Relaxed structures: Sc2CoRh3Sn2

A uniaxial stress strained Sc2CoRh3Sn2 along [100]. Positive strain is tensile. Indices refer to the conventional cell of the ordered crystal (Fmmm). On the tetragonal axes of the simpler crystal in which Rh and Co aren't told apart, [100] is of the type <001>. The atoms and the rest of the lattice relaxed, so that the only stress is the imposed one.

Sc2CoRh3Sn2 (Fmmm), relaxed in r2SCAN+rVV10:
{"group": "Fmmm", "cell": {"a": 6.964, "b": 8.488, "c": 8.625}, "sites": [["Co", "4b", 0, 0, 0.5], ["Rh", "4a", 0, 0, 0], ["Rh", "8c", 0, 0.25, 0.25], ["Sc", "8d", 0.25, 0, 0.25], ["Sn", "8e", 0.25, 0.25, 0]]}

Sc2CoRh3Sn2 (Fmmm), -1.5% uniaxial strain along [100], relaxed in r2SCAN:
{"group": "Fmmm", "cell": {"a": 6.889, "b": 8.568, "c": 8.702}, "sites": [["Co", "4b", 0, 0, 0.5], ["Rh", "4a", 0, 0, 0], ["Rh", "8c", 0, 0.25, 0.25], ["Sc", "8d", 0.25, 0, 0.25], ["Sn", "8e", 0.25, 0.25, 0]]}

Sc2CoRh3Sn2 (Fmmm), -1.5% uniaxial strain along [100], relaxed in PBEsol:
{"group": "Fmmm", "cell": {"a": 6.844, "b": 8.524, "c": 8.647}, "sites": [["Co", "4b", 0, 0, 0.5], ["Rh", "4a", 0, 0, 0], ["Rh", "8c", 0, 0.25, 0.25], ["Sc", "8d", 0.25, 0, 0.25], ["Sn", "8e", 0.25, 0.25, 0]]}

Sc2CoRh3Sn2 (Fmmm), +1.5% uniaxial strain along [100], relaxed in r2SCAN:
{"group": "Fmmm", "cell": {"a": 7.098, "b": 8.465, "c": 8.608}, "sites": [["Co", "4b", 0, 0, 0.5], ["Rh", "4a", 0, 0, 0], ["Rh", "8c", 0, 0.25, 0.25], ["Sc", "8d", 0.25, 0, 0.25], ["Sn", "8e", 0.25, 0.25, 0]]}

Sc2CoRh3Sn2 (Fmmm), +1.5% uniaxial strain along [100], relaxed in PBEsol:
{"group": "Fmmm", "cell": {"a": 7.053, "b": 8.417, "c": 8.55}, "sites": [["Co", "4b", 0, 0, 0.5], ["Rh", "4a", 0, 0, 0], ["Rh", "8c", 0, 0.25, 0.25], ["Sc", "8d", 0.25, 0, 0.25], ["Sn", "8e", 0.25, 0.25, 0]]}

Sc2CoRh3Sn2 (Fmmm), +3% uniaxial strain along [100], relaxed in r2SCAN:
{"group": "Fmmm", "cell": {"a": 7.203, "b": 8.421, "c": 8.564}, "sites": [["Co", "4b", 0, 0, 0.5], ["Rh", "4a", 0, 0, 0], ["Rh", "8c", 0, 0.25, 0.25], ["Sc", "8d", 0.25, 0, 0.25], ["Sn", "8e", 0.25, 0.25, 0]]}

Sc2CoRh3Sn2 (Fmmm), +3% uniaxial strain along [100], relaxed in PBEsol:
{"group": "Fmmm", "cell": {"a": 7.157, "b": 8.371, "c": 8.505}, "sites": [["Co", "4b", 0, 0, 0.5], ["Rh", "4a", 0, 0, 0], ["Rh", "8c", 0, 0.25, 0.25], ["Sc", "8d", 0.25, 0, 0.25], ["Sn", "8e", 0.25, 0.25, 0]]}

Sc2CoRh3Sn2 (Fmmm), +3% uniaxial strain along [100], relaxed in r2SCAN+rVV10:
{"group": "Fmmm", "cell": {"a": 7.173, "b": 8.395, "c": 8.536}, "sites": [["Co", "4b", 0, 0, 0.5], ["Rh", "4a", 0, 0, 0], ["Rh", "8c", 0, 0.25, 0.25], ["Sc", "8d", 0.25, 0, 0.25], ["Sn", "8e", 0.25, 0.25, 0]]}

Sc2CoRh3Sn2 (Fmmm), +3% uniaxial strain along [100], other dimensions held, relaxed in r2SCAN:
{"group": "Fmmm", "cell": {"a": 7.203, "b": 8.512, "c": 8.654}, "sites": [["Co", "4b", 0, 0, 0.5], ["Rh", "4a", 0, 0, 0], ["Rh", "8c", 0, 0.25, 0.25], ["Sc", "8d", 0.25, 0, 0.25], ["Sn", "8e", 0.25, 0.25, 0]]}

Sc2CoRh3Sn2 (Fmmm), +3% uniaxial strain along [100], other dimensions held, relaxed in PBEsol:
{"group": "Fmmm", "cell": {"a": 7.157, "b": 8.467, "c": 8.598}, "sites": [["Co", "4b", 0, 0, 0.5], ["Rh", "4a", 0, 0, 0], ["Rh", "8c", 0, 0.25, 0.25], ["Sc", "8d", 0.25, 0, 0.25], ["Sn", "8e", 0.25, 0.25, 0]]}
